Computed properties of GaInAlN3 (P4mm)

This crystal was modelled from ScInAlN3 (P4mm; itself made from ScN by substitution) by replacing Sc by Ga.

PBEsol: plane-wave DFT (VASP), gave the structure
PET-OMat-S: machine-learned potential, relaxed for itself
r2SCAN: meta-GGA DFT (VASP), at the PBEsol geometry

Computing times, on virtual CPUs of a shared server
Method | k-points | One run
PBEsol (VASP) | 9×9×2 | 4.6 min on 1 CPU
r2SCAN (VASP) | 9×9×2 | 6.7 min on 4 CPUs
PET-OMat-S | n/a | under 1 s on 1 CPU
One run is the wall time to compute the 12-atom cell from scratch, at fixed geometry with those k-points, plus any analysis of its bands, orbitals and charges, which differs between methods.

The cell's proportions changed by 23% as it relaxed. A machine-learned potential finds that this structure, once disturbed, distorts and gains at least 160 meV per atom.

The crystal is tetragonal (P4mm). Its primitive cell in JSON:
{"lattice_angstrom": [[2.9347, 0.0, 0.0], [0.0, 2.9347, 0.0], [0.0, 0.0, 15.1862]], "species": ["N", "N", "N", "N", "N", "N", "Al", "Al", "Ga", "Ga", "In", "In"], "fractional": [[0.0, 0.0, 0.132], [0.5, 0.5, 0.3222], [0.0, 0.0, 0.4747], [0.5, 0.5, 0.6644], [0.0, 0.0, 0.8243], [0.5, 0.5, 0.9813], [0.0, 0.0, 0.0071], [0.0, 0.0, 0.35], [0.0, 0.0, 0.6957], [0.5, 0.5, 0.8533], [0.5, 0.5, 0.1763], [0.5, 0.5, 0.5187]]}

Property | Method and value
Band gap (eV) | PBEsol gives 0.00, r2SCAN gives 0.20
Formation energy (eV/atom) | PBEsol gives −0.341, PET-OMat-S gives −0.235
Volume per atom (Å³) | PBEsol gives 10.90, PET-OMat-S gives 11.25
Bulk modulus (GPa) | PET-OMat-S gives 166

It has no band gap in PBEsol.

At 0 K, PET-OMat-S finds it unstable, with imaginary vibration in a supercell of 48 atoms (down to 275i cm⁻¹).